Relaxed structures: Rb2S

Hydrostatic pressure was applied to Rb2S. The atoms and the lattice relaxed at each pressure.

Rb2S (Fm-3m), relaxed in LDA (ABINIT):
{"group": "Fm-3m", "cell": {"a": 7.524}, "sites": [["Rb", "8c", 0.25, 0.25, 0.25], ["S", "4a", 0, 0, 0]]}

Rb2S (Fm-3m), relaxed in r2SCAN+rVV10 (VASP):
{"group": "Fm-3m", "cell": {"a": 7.717}, "sites": [["Rb", "8c", 0.25, 0.25, 0.25], ["S", "4a", 0, 0, 0]]}

Rb2S (Fm-3m), at 2 GPa, relaxed in PBEsol (GPAW):
{"group": "Fm-3m", "cell": {"a": 7.438}, "sites": [["Rb", "8c", 0.25, 0.25, 0.25], ["S", "4a", 0, 0, 0]]}

Rb2S (Fm-3m), at 2 GPa, relaxed in LDA (ABINIT):
{"group": "Fm-3m", "cell": {"a": 7.325}, "sites": [["Rb", "8c", 0.25, 0.25, 0.25], ["S", "4a", 0, 0, 0]]}

Rb2S (Fm-3m), at 2 GPa, relaxed in r2SCAN+rVV10 (VASP):
{"group": "Fm-3m", "cell": {"a": 7.494}, "sites": [["Rb", "8c", 0.25, 0.25, 0.25], ["S", "4a", 0, 0, 0]]}

Rb2S (Fm-3m), at 4 GPa, relaxed in PBEsol (GPAW):
{"group": "Fm-3m", "cell": {"a": 7.276}, "sites": [["Rb", "8c", 0.25, 0.25, 0.25], ["S", "4a", 0, 0, 0]]}

Rb2S (Fm-3m), at 4 GPa, relaxed in LDA (ABINIT):
{"group": "Fm-3m", "cell": {"a": 7.179}, "sites": [["Rb", "8c", 0.25, 0.25, 0.25], ["S", "4a", 0, 0, 0]]}

Rb2S (Fm-3m), at 4 GPa, relaxed in r2SCAN+rVV10 (VASP):
{"group": "Fm-3m", "cell": {"a": 7.335}, "sites": [["Rb", "8c", 0.25, 0.25, 0.25], ["S", "4a", 0, 0, 0]]}

Rb2S (Fm-3m), at 6 GPa, relaxed in PBEsol (GPAW):
{"group": "Fm-3m", "cell": {"a": 7.15}, "sites": [["Rb", "8c", 0.25, 0.25, 0.25], ["S", "4a", 0, 0, 0]]}

Rb2S (Fm-3m), at 6 GPa, relaxed in LDA (ABINIT):
{"group": "Fm-3m", "cell": {"a": 7.063}, "sites": [["Rb", "8c", 0.25, 0.25, 0.25], ["S", "4a", 0, 0, 0]]}

Rb2S (Fm-3m), at 6 GPa, relaxed in r2SCAN+rVV10 (VASP):
{"group": "Fm-3m", "cell": {"a": 7.21}, "sites": [["Rb", "8c", 0.25, 0.25, 0.25], ["S", "4a", 0, 0, 0]]}
